Relaxed structures: HfTaSi

In HfTaSi, every Hf atom was replaced by Ti or Zr. Each began in the structure of HfTaSi, and the atoms and the lattice relaxed within its symmetry.

TiTaSi (Pnma), relaxed in AM05 (SIESTA):
{"group": "Pnma", "cell": {"a": 6.722, "b": 3.417, "c": 8.306}, "sites": [["Si", "4c", 0.2458, 0.25, 0.6391], ["Ta", "4c", 0.136, 0.25, 0.9341], ["Ti", "4c", 0.0459, 0.25, 0.3299]]}

ZrTaSi (Pnma), relaxed in AM05 (SIESTA):
{"group": "Pnma", "cell": {"a": 6.95, "b": 3.595, "c": 8.409}, "sites": [["Si", "4c", 0.2453, 0.75, 0.14], ["Ta", "4c", 0.1325, 0.25, 0.9392], ["Zr", "4c", 0.0426, 0.25, 0.3323]]}

TiTaSi (Pnma), held on the lattice of HfTaSi, relaxed in PBEsol (VASP):
{"group": "Pnma", "cell": {"a": 6.914, "b": 3.572, "c": 8.362}, "sites": [["Si", "4c", 0.2468, 0.25, 0.639], ["Ta", "4c", 0.1341, 0.25, 0.9365], ["Ti", "4c", 0.0457, 0.25, 0.3291]]}

TiTaSi (Pnma), held on the lattice of HfTaSi, relaxed in AM05 (SIESTA):
{"group": "Pnma", "cell": {"a": 6.921, "b": 3.562, "c": 8.36}, "sites": [["Si", "4c", 0.2481, 0.25, 0.6391], ["Ta", "4c", 0.1344, 0.25, 0.9362], ["Ti", "4c", 0.0445, 0.25, 0.3295]]}
